Relaxed structures: ZnAl2SnO6

In ZnAl2SnO6, every Sn atom was replaced by Si, Ge or Hf. Each began in the structure of ZnAl2SnO6, and the atoms and the lattice relaxed within its symmetry.

ZnAl2SnO6 (R3), relaxed in BLYP (VASP):
{"group": "R3", "cell": {"a": 5.126, "c": 13.682}, "sites": [["Al", "3a", 0, 0, 0.0135], ["Al", "3a", 0, 0, 0.5143], ["O", "9b", 0.011, 0.3821, 0.2769], ["O", "9b", 0.0147, 0.6241, 0.7786], ["Sn", "3a", 0, 0, 0.2236], ["Zn", "3a", 0, 0, 0.736]]}

ZnAl2SiO6 (R3), relaxed in r2SCAN (our DFT code):
{"group": "R3", "cell": {"a": 4.793, "c": 13.098}, "sites": [["Al", "3a", 0, 0, 0.0097], ["Al", "3a", 0, 0, 0.5203], ["O", "9b", 0.0033, 0.3458, 0.9408], ["O", "9b", 0.0314, 0.6345, 0.7848], ["Si", "3a", 0, 0, 0.2102], ["Zn", "3a", 0, 0, 0.737]]}

ZnAl2SiO6 (R3), relaxed in PBEsol (our DFT code):
{"group": "R3", "cell": {"a": 4.804, "c": 13.114}, "sites": [["Al", "3a", 0, 0, 0.4795], ["Al", "3a", 0, 0, 0.9906], ["O", "9b", 0.0126, 0.336, 0.3926], ["O", "9b", 0.0633, 0.6985, 0.5488], ["Si", "3a", 0, 0, 0.7898], ["Zn", "3a", 0, 0, 0.2622]]}

ZnAl2SiO6 (R3), relaxed in BLYP (VASP):
{"group": "R3", "cell": {"a": 4.885, "c": 13.371}, "sites": [["Al", "3a", 0, 0, 0.0088], ["Al", "3a", 0, 0, 0.5202], ["O", "9b", 0.0038, 0.3448, 0.94], ["O", "9b", 0.0314, 0.6325, 0.7849], ["Si", "3a", 0, 0, 0.2104], ["Zn", "3a", 0, 0, 0.7398]]}

ZnAl2GeO6 (R3), relaxed in r2SCAN (our DFT code):
{"group": "R3", "cell": {"a": 4.881, "c": 13.235}, "sites": [["Al", "3a", 0, 0, 0.4818], ["Al", "3a", 0, 0, 0.9879], ["Ge", "3a", 0, 0, 0.785], ["O", "9b", 0.0168, 0.3446, 0.0579], ["O", "9b", 0.0597, 0.7025, 0.5515], ["Zn", "3a", 0, 0, 0.2631]]}

ZnAl2GeO6 (R3), relaxed in BLYP (VASP):
{"group": "R3", "cell": {"a": 4.989, "c": 13.531}, "sites": [["Al", "3a", 0, 0, 0.0117], ["Al", "3a", 0, 0, 0.5178], ["Ge", "3a", 0, 0, 0.2157], ["O", "9b", 0.0097, 0.323, 0.6084], ["O", "9b", 0.0228, 0.6286, 0.7815], ["Zn", "3a", 0, 0, 0.7389]]}

ZnAl2HfO6 (R3), relaxed in PBEsol (our DFT code):
{"group": "R3", "cell": {"a": 5.042, "c": 13.23}, "sites": [["Al", "3a", 0, 0, 0.0146], ["Al", "3a", 0, 0, 0.5144], ["Hf", "3a", 0, 0, 0.2304], ["O", "9b", 0.0106, 0.3874, 0.2749], ["O", "9b", 0.017, 0.6244, 0.7774], ["Zn", "3a", 0, 0, 0.7374]]}

ZnAl2HfO6 (R3), relaxed in BLYP (VASP):
{"group": "R3", "cell": {"a": 5.125, "c": 13.579}, "sites": [["Al", "3a", 0, 0, 0.0137], ["Al", "3a", 0, 0, 0.514], ["Hf", "3a", 0, 0, 0.2278], ["O", "9b", 0.0091, 0.3823, 0.2755], ["O", "9b", 0.0169, 0.6231, 0.7785], ["Zn", "3a", 0, 0, 0.7367]]}

ZnAl2HfO6 (R3), relaxed in r2SCAN+D3(BJ)-ATM (our DFT code):
{"group": "R3", "cell": {"a": 5.033, "c": 13.187}, "sites": [["Al", "3a", 0, 0, 0.0147], ["Al", "3a", 0, 0, 0.5144], ["Hf", "3a", 0, 0, 0.2307], ["O", "9b", 0.0101, 0.3883, 0.275], ["O", "9b", 0.0162, 0.6228, 0.7773], ["Zn", "3a", 0, 0, 0.7372]]}

ZnAl2GeO6 (R3), held on the lattice of ZnAl2SnO6, relaxed in r2SCAN (our DFT code):
{"group": "R3", "cell": {"a": 5.023, "c": 13.366}, "sites": [["Al", "3a", 0, 0, 0.0107], ["Al", "3a", 0, 0, 0.5179], ["Ge", "3a", 0, 0, 0.2147], ["O", "9b", 0.0043, 0.323, 0.6079], ["O", "9b", 0.0265, 0.6322, 0.7821], ["Zn", "3a", 0, 0, 0.7407]]}

ZnAl2GeO6 (R3), held on the lattice of ZnAl2SnO6, relaxed in PBEsol (our DFT code):
{"group": "R3", "cell": {"a": 5.031, "c": 13.372}, "sites": [["Al", "3a", 0, 0, 0.0107], ["Al", "3a", 0, 0, 0.5182], ["Ge", "3a", 0, 0, 0.2149], ["O", "9b", 0.0049, 0.3219, 0.6079], ["O", "9b", 0.0263, 0.6327, 0.7817], ["Zn", "3a", 0, 0, 0.7412]]}

ZnAl2GeO6 (R3), held on the lattice of ZnAl2SnO6, relaxed in BLYP (VASP):
{"group": "R3", "cell": {"a": 5.126, "c": 13.683}, "sites": [["Al", "3a", 0, 0, 0.4823], ["Al", "3a", 0, 0, 0.9899], ["Ge", "3a", 0, 0, 0.7848], ["O", "9b", 0.0179, 0.3426, 0.0591], ["O", "9b", 0.0617, 0.7035, 0.5514], ["Zn", "3a", 0, 0, 0.2574]]}
